Relaxed structures: Li3InGa

The outermost plane of In on both faces of a (11-20) film of Li3InGa was replaced by Al, Cd or Hg. The film has 20 atoms in its cell. They relaxed, at the in-plane lattice that an earlier step gave it.

A (11-20) film of Li3InGa, about 9 Å thick, relaxed in PBE (GPAW):
20
Lattice="7.1171 0.0029 0 -1.2129 5.307 0 0 0 19.8754" pbc="T T F"
Li 5.575 3.856 6.166
Li 0.222 1.586 6.362
In 1.076 4.845 6.436
Ga 4.877 0.398 6.561
Li 2.99 2.613 6.593
In 5.194 2.179 8.681
Ga 0.806 3.142 8.696
Li 5.918 5.215 8.72
Li 2.592 1.043 8.833
Li 3.221 4.328 8.915
Li 0.269 1.673 10.961
Li 5.544 3.698 11.043
Ga 4.971 0.49 11.179
Li 2.966 2.56 11.156
In 1.029 4.831 11.194
Ga 0.712 3.05 13.314
Li -1.175 5.265 13.282
In 5.241 2.193 13.439
Li 3.174 4.24 13.514
Li 2.623 1.201 13.709

A (11-20) film of Li3InGa, about 9 Å thick, with Al for the outermost In, relaxed in PBE (GPAW):
20
Lattice="7.1171 0.0029 0 -1.2129 5.307 0 0 0 20.5429" pbc="T T F"
Li 5.662 3.871 6.549
Li 0.236 1.513 6.722
Ga 4.83 0.334 6.905
Li 2.983 2.633 6.931
Al 1.134 4.855 6.948
In 5.175 2.173 8.998
Ga 0.78 3.185 8.964
Li 5.919 5.216 9.045
Li 2.559 1.072 9.188
Li 3.196 4.353 9.294
Li 0.244 1.698 11.249
Li 5.511 3.727 11.355
Li 2.967 2.562 11.498
In 1.01 4.825 11.545
Ga 4.945 0.533 11.578
Al 5.299 2.203 13.595
Ga 0.665 2.986 13.638
Li -1.182 5.285 13.612
Li 3.188 4.168 13.82
Li 2.71 1.216 13.994

A (11-20) film of Li3InGa, about 9 Å thick, with Cd for the outermost In, relaxed in PBE (GPAW):
20
Lattice="7.1171 0.0029 0 -1.2129 5.307 0 0 0 20.5429" pbc="T T F"
Li 5.521 3.786 6.603
Li 0.212 1.563 6.676
Ga 4.874 0.492 6.863
Cd 1.104 4.912 6.907
Li 2.971 2.629 6.97
Ga 0.786 3.063 8.962
Li -1.163 5.217 9.014
In 5.195 2.116 9.111
Li 2.616 1.091 9.208
Li 3.239 4.331 9.236
Li 0.287 1.676 11.307
Li 5.568 3.746 11.335
In 1.03 4.768 11.432
Li 3.002 2.565 11.529
Ga 4.951 0.411 11.581
Cd 5.269 2.26 13.636
Li -1.194 5.281 13.573
Ga 0.709 3.144 13.68
Li 2.569 1.131 13.94
Li 3.164 4.218 13.867

A (11-20) film of Li3InGa, about 9 Å thick, with Hg for the outermost In, relaxed in PBE (GPAW):
20
Lattice="7.1171 0.0029 0 -1.2129 5.307 0 0 0 20.5429" pbc="T T F"
Li 5.579 3.803 6.606
Li 0.227 1.522 6.657
Ga 4.869 0.455 6.86
Hg 1.058 4.972 6.929
Li 2.958 2.662 6.958
Ga 0.792 3.05 8.963
Li -1.165 5.215 9.031
In 5.184 2.118 9.096
Li 2.619 1.081 9.204
Li 3.234 4.323 9.241
Li 0.281 1.668 11.302
Li 5.571 3.736 11.339
In 1.019 4.77 11.447
Li 3 2.563 11.512
Ga 4.957 0.398 11.58
Li 0.006 0.007 13.585
Hg 5.223 2.32 13.614
Ga 0.704 3.108 13.683
Li 2.627 1.148 13.937
Li 3.179 4.177 13.886
